EuIr2C2 (Fddd)

The starting structure is that of GdIr2B2 (Fddd), with Gd replaced by Eu, and B replaced by C.

Method
VASP relaxed the atoms and the lattice in PBE+U, with PBE PAW potentials (C, Eu, Ir), a 520 eV cutoff, Gaussian smearing of 0.1 eV, U = 6 eV on Eu f and 6×6×6 k-points along the computed cell's own vectors. The spins are collinear and spin–orbit coupling is left out, so no moment has an orbital part. An atom's moment is the part within a sphere round it, so the atoms' moments needn't add up to the cell's. In a test, a search of spin orders like the one below ended with antiparallel spins for three in four known antiferromagnets, and with parallel ones for seven in eight ferromagnets.

Computing times, on virtual CPUs of a shared server
Method | k-points | Work | Runs | Total CPU time
PBE+U (VASP) | 6×6×6 | 1 cell of 10 atoms, relaxed | 10 | 29 h
A total includes any relaxation, mostly from another method's geometry, and further runs for band edges, spin states, other properties or references, whose cells and meshes can differ.

A machine-learned potential finds that the relaxed structure, once disturbed, distorts and gains about 53 meV per atom or more. The PBE+U formation energy is against the pure elements, each relaxed by the same method, and has no fitted corrections. In a test on known compounds, such values lay typically 0.05 eV per atom from measured enthalpies, and over 0.18 in one case of ten.

Results
Net spin moment of the 10-atom cell: PBE+U gives 14.23 μB
Formation energy: PBE+U gives 0.168 eV/atom
Volume: PBE+U gives 14.74 Å³ per atom

In PBE+U the state given has parallel spins, and no gap or one of under 0.1 eV. Its spins started with sizes of 7 μB on Eu. The crystal was first relaxed from a start with parallel spins, and two other patterns of signs were then tried at that geometry. The first state is the one given. The nearest other had antiparallel spins that cancel, and lay 3 meV per atom of Eu above it. So small a difference leaves the true order open. The relaxation kept the symmetry of the atoms and their starting spins. Any distortions of under 0.02 Å were then averaged out.

As the formation energy is positive, the crystal is unstable against its elements in this method.

Structure
The crystal is orthorhombic, Fddd (No. 70, origin choice 1), with a = 6.288 Å, b = 9.591 Å, c = 9.774 Å. These and the sites are of the conventional cell, and the computed one has 10 atoms.

Element | Site | Position | Spin moment in PBE+U (μB)
C | 16g | 0, 0, 0.3248 | 0.00
Eu | 8a | 0, 0, 0 | 6.71
Ir | 16f | 0, 0.3565, 0 | 0.01